Relaxed structures: MnSn

In MnSn, every Sn atom was replaced by Ge or In. Each began in the structure of MnSn, and the atoms and the lattice relaxed within its symmetry.

MnSn (P6/mmm), spin-polarized, relaxed in LDA (VASP):
{"group": "P6/mmm", "cell": {"a": 5.268, "c": 4.326}, "sites": [["Mn", "3f", 0, 0.5, 0], ["Sn", "1a", 0, 0, 0], ["Sn", "2d", "1/3", "2/3", 0.5]]}

MnSn (P6/mmm), spin-polarized, relaxed in HSE06 (our DFT code) (doubtful):
{"group": "P6/mmm", "cell": {"a": 5.713, "c": 4.814}, "sites": [["Mn", "3f", 0, 0.5, 0], ["Sn", "1a", 0, 0, 0], ["Sn", "2d", "1/3", "2/3", 0.5]]}

MnSn (P6/mmm), spin-polarized, relaxed in HISS (our DFT code) (doubtful):
{"group": "P6/mmm", "cell": {"a": 5.766, "c": 4.832}, "sites": [["Mn", "3f", 0, 0.5, 0], ["Sn", "1a", 0, 0, 0], ["Sn", "2d", "1/3", "2/3", 0.5]]}

MnGe (P6/mmm), spin-polarized, relaxed in HSE06 (our DFT code) (doubtful):
{"group": "P6/mmm", "cell": {"a": 5.481, "c": 4.297}, "sites": [["Ge", "1a", 0, 0, 0], ["Ge", "2d", "1/3", "2/3", 0.5], ["Mn", "3f", 0, 0.5, 0]]}

MnGe (P6/mmm), spin-polarized, relaxed in HISS (our DFT code) (doubtful):
{"group": "P6/mmm", "cell": {"a": 5.518, "c": 4.345}, "sites": [["Ge", "1a", 0, 0, 0], ["Ge", "2d", "1/3", "2/3", 0.5], ["Mn", "3f", 0, 0.5, 0]]}

MnIn (P6/mmm), spin-polarized, relaxed in r2SCAN (our DFT code):
{"group": "P6/mmm", "cell": {"a": 5.607, "c": 4.697}, "sites": [["In", "1a", 0, 0, 0], ["In", "2d", "1/3", "2/3", 0.5], ["Mn", "3f", 0, 0.5, 0]]}

MnIn (P6/mmm), spin-polarized, relaxed in PBEsol (our DFT code):
{"group": "P6/mmm", "cell": {"a": 5.36, "c": 4.547}, "sites": [["In", "1a", 0, 0, 0], ["In", "2d", "1/3", "2/3", 0.5], ["Mn", "3f", 0, 0.5, 0]]}

MnIn (P6/mmm), spin-polarized, relaxed in LDA (VASP) (doubtful):
{"group": "P6/mmm", "cell": {"a": 5.073, "c": 4.482}, "sites": [["In", "1a", 0, 0, 0], ["In", "2d", "1/3", "2/3", 0.5], ["Mn", "3f", 0, 0.5, 0]]}

MnIn (P6/mmm), spin-polarized, relaxed in HSE06 (our DFT code):
{"group": "P6/mmm", "cell": {"a": 5.735, "c": 4.788}, "sites": [["In", "1a", 0, 0, 0], ["In", "2d", "1/3", "2/3", 0.5], ["Mn", "3f", 0, 0.5, 0]]}

MnIn (P6/mmm), spin-polarized, relaxed in HISS (our DFT code):
{"group": "P6/mmm", "cell": {"a": 5.812, "c": 4.795}, "sites": [["In", "1a", 0, 0, 0], ["In", "2d", "1/3", "2/3", 0.5], ["Mn", "3f", 0, 0.5, 0]]}

MnGe (P6/mmm), held on the lattice of MnSn, spin-polarized, relaxed in r2SCAN (our DFT code):
{"group": "P6/mmm", "cell": {"a": 5.38, "c": 4.539}, "sites": [["Ge", "1a", 0, 0, 0], ["Ge", "2d", "1/3", "2/3", 0.5], ["Mn", "3f", 0, 0.5, 0]]}

MnGe (P6/mmm), held on the lattice of MnSn, spin-polarized, relaxed in PBEsol (our DFT code):
{"group": "P6/mmm", "cell": {"a": 5.314, "c": 4.393}, "sites": [["Ge", "1a", 0, 0, 0], ["Ge", "2d", "1/3", "2/3", 0.5], ["Mn", "3f", 0, 0.5, 0]]}

MnGe (P6/mmm), held on the lattice of MnSn, spin-polarized, relaxed in LDA (VASP):
{"group": "P6/mmm", "cell": {"a": 5.268, "c": 4.327}, "sites": [["Ge", "1a", 0, 0, 0], ["Ge", "2d", "1/3", "2/3", 0.5], ["Mn", "3f", 0, 0.5, 0]]}

MnGe (P6/mmm), held on the lattice of MnSn, spin-polarized, relaxed in HSE06 (our DFT code):
{"group": "P6/mmm", "cell": {"a": 5.712, "c": 4.816}, "sites": [["Ge", "1a", 0, 0, 0], ["Ge", "2d", "1/3", "2/3", 0.5], ["Mn", "3f", 0, 0.5, 0]]}

MnGe (P6/mmm), held on the lattice of MnSn, spin-polarized, relaxed in HISS (our DFT code):
{"group": "P6/mmm", "cell": {"a": 5.766, "c": 4.833}, "sites": [["Ge", "1a", 0, 0, 0], ["Ge", "2d", "1/3", "2/3", 0.5], ["Mn", "3f", 0, 0.5, 0]]}
